Relaxed structures: TiSn4S5Se5

In TiSn4S5Se5, one Se atom in 15 (site 3 of 5) was replaced by P or Br. All runs used one cell of 45 atoms, in which the atoms and the lattice relaxed.

TiSn4S5Se5 (P3m1), relaxed in r2SCAN+D3(BJ):
{"group": "P3m1", "cell": {"a": 3.696, "c": 30.249}, "sites": [["S", "1b", "1/3", "2/3", 0.357], ["S", "1b", "1/3", "2/3", 0.7491], ["S", "1c", "2/3", "1/3", 0.0485], ["S", "1c", "2/3", "1/3", 0.6503], ["S", "1c", "2/3", "1/3", 0.8449], ["Se", "1b", "1/3", "2/3", 0.1501], ["Se", "1b", "1/3", "2/3", 0.549], ["Se", "1b", "1/3", "2/3", 0.9471], ["Se", "1c", "2/3", "1/3", 0.2568], ["Se", "1c", "2/3", "1/3", 0.4473], ["Sn", "1a", 0, 0, 0.0002], ["Sn", "1a", 0, 0, 0.2034], ["Sn", "1a", 0, 0, 0.6022], ["Sn", "1a", 0, 0, 0.7969], ["Ti", "1a", 0, 0, 0.3974]]}

TiSn4S5Se5 (P3m1), relaxed in rVV10:
{"group": "P3m1", "cell": {"a": 3.777, "c": 29.805}, "sites": [["S", "1b", "1/3", "2/3", 0.3572], ["S", "1b", "1/3", "2/3", 0.7471], ["S", "1c", "2/3", "1/3", 0.0499], ["S", "1c", "2/3", "1/3", 0.6531], ["S", "1c", "2/3", "1/3", 0.8464], ["Se", "1b", "1/3", "2/3", 0.147], ["Se", "1b", "1/3", "2/3", 0.5478], ["Se", "1b", "1/3", "2/3", 0.9446], ["Se", "1c", "2/3", "1/3", 0.2581], ["Se", "1c", "2/3", "1/3", 0.4492], ["Sn", "1a", 0, 0, 0.2025], ["Sn", "1a", 0, 0, 0.6031], ["Sn", "1a", 0, 0, 0.7966], ["Sn", "1a", 0, 0, 0.9998], ["Ti", "1a", 0, 0, 0.3975]]}

TiSn4S5Se5 (P3m1), relaxed in HSE06+D3(BJ):
{"group": "P3m1", "cell": {"a": 3.652, "c": 29.173}, "sites": [["S", "1b", "1/3", "2/3", 0.2523], ["S", "1b", "1/3", "2/3", 0.6447], ["S", "1c", "2/3", "1/3", 0.1535], ["S", "1c", "2/3", "1/3", 0.3487], ["S", "1c", "2/3", "1/3", 0.9495], ["Se", "1b", "1/3", "2/3", 0.0541], ["Se", "1b", "1/3", "2/3", 0.4533], ["Se", "1b", "1/3", "2/3", 0.8516], ["Se", "1c", "2/3", "1/3", 0.5512], ["Se", "1c", "2/3", "1/3", 0.7415], ["Sn", "1a", 0, 0, 0.203], ["Sn", "1a", 0, 0, 0.3983], ["Sn", "1a", 0, 0, 0.7966], ["Sn", "1a", 0, 0, 0.9992], ["Ti", "1a", 0, 0, 0.6026]]}

P substituting for Se (site 3 of 5) in TiSn4S5Se5 (P3m1), 1 in 15, relaxed in r2SCAN+D3(BJ):
{"group": "P31m", "cell": {"a": 6.393, "c": 29.972}, "sites": [["P", "1a", 0, 0, 0.4532], ["S", "1a", 0, 0, 0.2533], ["S", "1a", 0, 0, 0.6407], ["S", "2b", "1/3", "2/3", 0.2531], ["S", "2b", "1/3", "2/3", 0.6404], ["S", "3c", 0, 0.333, 0.1563], ["S", "3c", 0, 0.3334, 0.9507], ["S", "3c", 0, 0.344, 0.3527], ["Se", "1a", 0, 0, 0.0532], ["Se", "1a", 0, 0, 0.8481], ["Se", "2b", "1/3", "2/3", 0.0532], ["Se", "2b", "1/3", "2/3", 0.4567], ["Se", "2b", "1/3", "2/3", 0.8481], ["Se", "3c", 0, 0.3311, 0.5494], ["Se", "3c", 0, 0.3334, 0.7403], ["Sn", "3c", 0, 0.6666, 0.2049], ["Sn", "3c", 0, 0.6667, 0.7943], ["Sn", "3c", 0, 0.6667, 0.9996], ["Sn", "3c", 0, 0.6749, 0.4017], ["Ti", "3c", 0, 0.6671, 0.5996]]}

P substituting for Se (site 3 of 5) in TiSn4S5Se5 (P3m1), 1 in 15, relaxed in rVV10:
{"group": "P31m", "cell": {"a": 6.542, "c": 29.462}, "sites": [["P", "1a", 0, 0, 0.5469], ["S", "1a", 0, 0, 0.3597], ["S", "1a", 0, 0, 0.7443], ["S", "2b", "1/3", "2/3", 0.3603], ["S", "2b", "1/3", "2/3", 0.7446], ["S", "3c", 0, 0.6557, 0.6504], ["S", "3c", 0, 0.6666, 0.0506], ["S", "3c", 0, 0.6671, 0.845], ["Se", "1a", 0, 0, 0.1485], ["Se", "1a", 0, 0, 0.944], ["Se", "2b", "1/3", "2/3", 0.1485], ["Se", "2b", "1/3", "2/3", 0.5426], ["Se", "2b", "1/3", "2/3", 0.944], ["Se", "3c", 0, 0.6666, 0.2609], ["Se", "3c", 0, 0.6699, 0.4529], ["Sn", "3c", 0, 0.3253, 0.5995], ["Sn", "3c", 0, 0.3333, 0.7945], ["Sn", "3c", 0, 0.3333, 0.9998], ["Sn", "3c", 0, 0.3333, 0.2046], ["Ti", "3c", 0, 0.3323, 0.4007]]}

P substituting for Se (site 3 of 5) in TiSn4S5Se5 (P3m1), 1 in 15, relaxed in HSE06+D3(BJ):
{"group": "P31m", "cell": {"a": 6.315, "c": 28.941}, "sites": [["P", "1a", 0, 0, 0.4555], ["S", "1a", 0, 0, 0.2545], ["S", "1a", 0, 0, 0.6423], ["S", "2b", "1/3", "2/3", 0.2542], ["S", "2b", "1/3", "2/3", 0.642], ["S", "3c", 0, 0.333, 0.1545], ["S", "3c", 0, 0.3334, 0.9488], ["S", "3c", 0, 0.3438, 0.3514], ["Se", "1a", 0, 0, 0.0544], ["Se", "1a", 0, 0, 0.85], ["Se", "2b", "1/3", "2/3", 0.0544], ["Se", "2b", "1/3", "2/3", 0.4585], ["Se", "2b", "1/3", "2/3", 0.8501], ["Se", "3c", 0, 0.3307, 0.5481], ["Se", "3c", 0, 0.3334, 0.7389], ["Sn", "3c", 0, 0.6667, 0.7946], ["Sn", "3c", 0, 0.6667, 0.9991], ["Sn", "3c", 0, 0.6667, 0.2046], ["Sn", "3c", 0, 0.6756, 0.4018], ["Ti", "3c", 0, 0.6668, 0.5998]]}

Br substituting for Se (site 3 of 5) in TiSn4S5Se5 (P3m1), 1 in 15, spin-polarized, relaxed in r2SCAN+D3(BJ):
{"group": "P31m", "cell": {"a": 6.413, "c": 30.322}, "sites": [["Br", "1a", 0, 0, 0.5454], ["S", "1a", 0, 0, 0.356], ["S", "1a", 0, 0, 0.7505], ["S", "2b", "1/3", "2/3", 0.356], ["S", "2b", "1/3", "2/3", 0.7502], ["S", "3c", 0, 0.6664, 0.8458], ["S", "3c", 0, 0.6667, 0.0485], ["S", "3c", 0, 0.6799, 0.651], ["Se", "1a", 0, 0, 0.1497], ["Se", "1a", 0, 0, 0.9475], ["Se", "2b", "1/3", "2/3", 0.1497], ["Se", "2b", "1/3", "2/3", 0.5486], ["Se", "2b", "1/3", "2/3", 0.9475], ["Se", "3c", 0, 0.6658, 0.4459], ["Se", "3c", 0, 0.6667, 0.256], ["Sn", "3c", 0, "1/3", 0.2028], ["Sn", "3c", 0, 0.3333, 0.0005], ["Sn", "3c", 0, 0.3334, 0.7981], ["Sn", "3c", 0, 0.349, 0.6041], ["Ti", "3c", 0, 0.3334, 0.3962]]}

Br substituting for Se (site 3 of 5) in TiSn4S5Se5 (P3m1), 1 in 15, spin-polarized, relaxed in rVV10:
{"group": "P31m", "cell": {"a": 6.551, "c": 29.912}, "sites": [["Br", "1a", 0, 0, 0.4561], ["S", "1a", 0, 0, 0.251], ["S", "1a", 0, 0, 0.6441], ["S", "2b", "1/3", "2/3", 0.2516], ["S", "2b", "1/3", "2/3", 0.6444], ["S", "3c", 0, 0.3201, 0.3459], ["S", "3c", 0, 0.3333, 0.95], ["S", "3c", 0, 0.3336, 0.1524], ["Se", "1a", 0, 0, 0.0548], ["Se", "1a", 0, 0, 0.8535], ["Se", "2b", "1/3", "2/3", 0.0548], ["Se", "2b", "1/3", "2/3", 0.4525], ["Se", "2b", "1/3", "2/3", 0.8535], ["Se", "3c", 0, 0.3333, 0.7429], ["Se", "3c", 0, 0.3352, 0.5528], ["Sn", "3c", 0, 0.651, 0.3944], ["Sn", "3c", 0, 0.6665, 0.2018], ["Sn", "3c", 0, 0.6666, 0.9998], ["Sn", "3c", 0, 0.6667, 0.7982], ["Ti", "3c", 0, 0.666, 0.6041]]}
